Relaxed structures: NpO2

In NpO2, one Np atom in 8 was replaced by Y, La or Ta. All runs used one cell of 24 atoms, in which the atoms and the lattice relaxed.

NpO2 (Fm-3m), spin-polarized, relaxed in PBEsol:
{"group": "Fm-3m", "cell": {"a": 5.327}, "sites": [["Np", "4a", 0, 0, 0], ["O", "8c", 0.25, 0.25, 0.25]]}

NpO2 (Fm-3m), spin-polarized, relaxed in LDA+U:
{"group": "Fm-3m", "cell": {"a": 5.379}, "sites": [["Np", "4a", 0, 0, 0], ["O", "8c", 0.25, 0.25, 0.25]]}

NpO2 (Fm-3m), spin-polarized, relaxed in r2SCAN:
{"group": "Fm-3m", "cell": {"a": 5.429}, "sites": [["Np", "4a", 0, 0, 0], ["O", "8c", 0.25, 0.25, 0.25]]}

Y substituting for Np in NpO2 (Fm-3m), 1 in 8, spin-polarized, relaxed in PBEsol:
{"group": "Fm-3m", "cell": {"a": 10.631}, "sites": [["Np", "4b", 0, 0, 0.5], ["Np", "24d", 0, 0.25, 0.25], ["O", "32f", 0.1242, 0.1242, 0.3758], ["O", "32f", 0.1274, 0.1274, 0.1274], ["Y", "4a", 0, 0, 0]]}

Y substituting for Np in NpO2 (Fm-3m), 1 in 8, spin-polarized, relaxed in r2SCAN:
{"group": "Fm-3m", "cell": {"a": 10.802}, "sites": [["Np", "4b", 0, 0, 0.5], ["Np", "24d", 0, 0.25, 0.25], ["O", "32f", 0.1238, 0.1238, 0.3762], ["O", "32f", 0.1274, 0.1274, 0.1274], ["Y", "4a", 0, 0, 0]]}

La substituting for Np in NpO2 (Fm-3m), 1 in 8, spin-polarized, relaxed in PBEsol:
{"group": "Fm-3m", "cell": {"a": 10.706}, "sites": [["La", "4a", 0, 0, 0], ["Np", "4b", 0, 0, 0.5], ["Np", "24d", 0, 0.25, 0.25], ["O", "32f", 0.1234, 0.1234, 0.3766], ["O", "32f", 0.1309, 0.1309, 0.1309]]}

La substituting for Np in NpO2 (Fm-3m), 1 in 8, spin-polarized, relaxed in r2SCAN:
{"group": "Fm-3m", "cell": {"a": 10.88}, "sites": [["La", "4a", 0, 0, 0], ["Np", "4b", 0, 0, 0.5], ["Np", "24d", 0, 0.25, 0.25], ["O", "32f", 0.1227, 0.1227, 0.3773], ["O", "32f", 0.131, 0.131, 0.131]]}

Ta substituting for Np in NpO2 (Fm-3m), 1 in 8, spin-polarized, relaxed in PBEsol:
{"group": "F-43m", "cell": {"a": 10.579}, "sites": [["Np", "4b", 0, 0, 0.5], ["Np", "24g", 0, 0.25, 0.75], ["O", "16e", 0.117, 0.117, 0.117], ["O", "16e", 0.1171, 0.1171, 0.8829], ["O", "16e", 0.127, 0.127, 0.627], ["O", "16e", 0.127, 0.127, 0.373], ["Ta", "4a", 0, 0, 0]]}
